Relaxed structures: AgInTe2

Shear strain was applied to AgInTe2 between [001] and [110]. The strain is the decrease of the right angle between them, in hundredths of a radian. Indices refer to the conventional cell of the ordered crystal (P-4m2). On the cubic axes of the simpler crystal in which Ag and In aren't told apart, [001] is of the type <100> and [110] is of the type <100>. Only the atoms relaxed in the strained cells.

AgInTe2 (P-4m2), relaxed in PBE (GPAW):
{"group": "P-4m2", "cell": {"a": 4.592, "c": 6.588}, "sites": [["Ag", "1a", 0, 0, 0], ["In", "1c", 0.5, 0.5, 0.5], ["Te", "2g", 0, 0.5, 0.2414]]}

AgInTe2 (P-4m2), +1.2% shear strain between [001] and [110], relaxed in PBE (GPAW):
{"group": "C2", "cell": {"a": 6.494, "b": 6.493, "c": 6.588, "beta": 90.69}, "sites": [["Ag", "2a", 0, 0.9979, 0], ["In", "2b", 0, 0.4996, 0.5], ["Te", "4c", 0.2492, 0.2512, 0.2413]]}

AgInTe2 (P-4m2), +2.4% shear strain between [001] and [110], relaxed in PBE (GPAW):
{"group": "C2", "cell": {"a": 6.494, "b": 6.493, "c": 6.588, "beta": 91.38}, "sites": [["Ag", "2a", 0, 0.9958, 0], ["In", "2b", 0, 0.4993, 0.5], ["Te", "4c", 0.2485, 0.2525, 0.2413]]}

AgInTe2 (P-4m2), +3.6% shear strain between [001] and [110], relaxed in PBE (GPAW):
{"group": "C2", "cell": {"a": 6.495, "b": 6.493, "c": 6.589, "beta": 92.06}, "sites": [["Ag", "2a", 0, 0.9936, 0], ["In", "2b", 0, 0.499, 0.5], ["Te", "4c", 0.2476, 0.2537, 0.2413]]}
